Cubic Y4CaCdSe8 from first principles

Y4CaCdSe8 was built from Y2ZnSe4 (Fd-3m) by replacing Zn by Ca, then replacing 50% of the Ca by Cd in an ordered pattern.

Structure relaxed by PBEsol in the program GPAW. Also run on that structure: the hybrid PBE0@PBE (GPAW). Relaxed separately: the machine-learned potential MACE-MPA-0+D3(BJ).

Computing times, on virtual CPUs of a shared server
Method | k-points | One run
PBEsol (GPAW) | 4×4×4 | 4.1 min on 2 CPUs
r2SCAN (VASP) | 4×4×4 | not given
PBE0@PBE (GPAW) | 2×2×2 | 2.3 min on 4 CPUs
MACE-MPA-0+D3(BJ) | n/a | under 1 s on 1 CPU
One run is the wall time to compute the 14-atom cell from scratch, at fixed geometry with those k-points, plus any analysis of its bands, orbitals and charges, which differs between methods.

The crystal is cubic (F-43m). Its primitive cell in fractional coordinates:
a, b, c = 8.297, 8.297, 8.297 Å; α, β, γ = 60°, 60°, 60°
Cd 0.25 0.25 0.25
Ca 0 0 0
Se 0.8561 0.3813 0.3813
Se 0.3813 0.8561 0.3813
Se 0.3813 0.3813 0.8561
Se 0.3813 0.3813 0.3813
Se 0.4072 0.8643 0.8643
Se 0.8643 0.4072 0.8643
Se 0.8643 0.8643 0.4072
Se 0.8643 0.8643 0.8643
Y 0.1244 0.6252 0.6252
Y 0.6252 0.1244 0.6252
Y 0.6252 0.6252 0.1244
Y 0.6252 0.6252 0.6252

At 0 K, PBEsol finds no imaginary vibration at the zone centre.

Property | Method and value
Band gap (eV) | PBEsol gives 1.21, PBE0@PBE gives 2.89
Formation energy (eV/atom) | PBEsol gives −1.691, MACE-MPA-0+D3(BJ) gives −1.717
Volume per atom (Å³) | PBEsol gives 28.85, MACE-MPA-0+D3(BJ) gives 29.39
Bulk modulus (GPa) | PBEsol gives 54, MACE-MPA-0+D3(BJ) gives 47
Harmonic-mean electron mass (m_e) | PBEsol gives 0.284
Harmonic-mean hole mass (m_e) | PBEsol gives 0.49

In PBEsol the gap is direct; the valence edge is mainly Se p; the conduction edge is mainly Y d and Cd s.